Computed properties of NaLi2S3 (Amm2)

This crystal was modelled from NaS (P-62m) by replacing 66.7% of the Na by Li in an ordered pattern.

The geometry is from PBEsol (GPAW, 400 eV cutoff) under symmetry constraints. Single-point runs followed with the hybrid HSE06 (VASP) and r2SCAN (VASP). Values from the machine-learned potential PET-OMat-S follow a separate relaxation.

Computing times, on virtual CPUs of a shared server
Method | k-points | One run
PBEsol (GPAW) | 4×4×5 | 4 min on 2 CPUs
r2SCAN (VASP) | 4×4×5 | not given
HSE06 (VASP) | 2×2×3 | not given
PET-OMat-S | n/a | under 1 s on 1 CPU
One run is the wall time to compute the 12-atom cell from scratch, at fixed geometry with those k-points, plus any analysis of its bands, orbitals and charges, which differs between methods.

A machine-learned potential finds that this structure, once disturbed, distorts and gains at least 24 meV per atom. The formation energy's elemental references include the S8 molecule.

data_NaLi2S3
_symmetry_space_group_name_H-M 'Amm2'
_symmetry_Int_Tables_number 38
_cell_length_a 5.027
_cell_length_b 12.373
_cell_length_c 7.124
_cell_angle_alpha 90
_cell_angle_beta 90
_cell_angle_gamma 90
loop_
_atom_site_label
_atom_site_fract_x
_atom_site_fract_y
_atom_site_fract_z
Na1 0 0.3427 0.3435
Li1 0 0 0.3176
Li2 0.5 0.1706 0.1778
Li3 0.5 0 0.64
S1 0.2896 0 0.0169
S2 0.2165 0.159 0.4915

Na has 6 S at 2.73 Å; Li has 6 S at 2.57 to 2.89 Å.

Property | PBEsol | HSE06 | PET-OMat-S | r2SCAN
Band gap (eV) | 0.12 | 1.24 | n/a | 0.51
Formation energy (eV/atom) | −0.882 | n/a | −0.861 | n/a
Volume per atom (Å³) | 18.46 | n/a | 19.39 | n/a

At 0 K, PET-OMat-S finds it unstable, with imaginary vibration at the zone centre (down to 80i cm⁻¹).